Orthorhombic Hf2TiSiGe from first principles

This crystal was derived from Hf2TiSi2 (P4/mbm) by replacing 50% of the Si by Ge in an ordered pattern.

The geometry is from r2SCAN (our DFT code, 500 eV cutoff) under symmetry constraints. Values from the hybrid HSE06 (our DFT code), PBEsol (our DFT code) and the machine-learned potential PET-OMat-S follow a separate relaxation.

Computing times, on virtual CPUs of a shared AMD EPYC server
Method | k-points | One run
r2SCAN (our DFT code) | 5×5×9 | 2.6 min on 1 CPU
r2SCAN (VASP) | 5×5×9 | not given
PBEsol (our DFT code) | 5×5×9 | 89 s on 1 CPU
r2SCAN (our DFT code, second run) | 5×5×9 | 70 s on 1 CPU
SCAN+rVV10 (VASP) | 5×5×9 | not given
HSE06 (our DFT code) | 5×5×9 | 89 s on 8 CPUs
HISS (our DFT code) | 5×5×9 | 95 s on 8 CPUs
PET-OMat-S | n/a | under 1 s on 1 CPU
One run is the wall time to compute the 10-atom cell from scratch, at fixed geometry with those k-points, plus any analysis of its bands, orbitals and charges, which differs between methods.

HSE06 tends to make a metal's bands too wide and its moments too large, so a GGA is often nearer to measurement. The density of states is a broadened average over interpolated bands, and can be 20% or more from the value at the Fermi level itself.

Property | r2SCAN | HSE06 | PBEsol | PET-OMat-S
Formation energy (eV/atom) | −0.793 | −0.807 | −0.807 | −0.743
Volume per atom (Å³) | 17.50 | 17.50 | 17.16 | 17.68
Bulk modulus (GPa) | 150 | n/a | 149 | 139
Density of states within 0.4 eV of E_F (states/eV per atom) | 0.71 | 0.56 | 0.78 | n/a
Shear modulus (GPa) | 103 | n/a | 100 | 81
Debye temperature from elasticity (K) | 417 | n/a | 409 | 371

It has no band gap in r2SCAN, and the states at the Fermi level are mainly Ti d and Hf d. It has none in HSE06 or HISS either.

At 0 K, PBEsol finds no imaginary vibration at the zone centre.

data_Hf2TiSiGe
_symmetry_space_group_name_H-M 'Pmc21'
_symmetry_Int_Tables_number 26
_cell_length_a 3.727
_cell_length_b 6.857
_cell_length_c 6.847
_cell_angle_alpha 90
_cell_angle_beta 90
_cell_angle_gamma 90
loop_
_atom_site_label
_atom_site_fract_x
_atom_site_fract_y
_atom_site_fract_z
Si1 0.5 0.1202 0.8711
Ge1 0.5 0.3783 0.1292
Ti1 0.5 0.2465 0.5023
Hf1 0 0.0723 0.1718
Hf2 0 0.5826 0.3256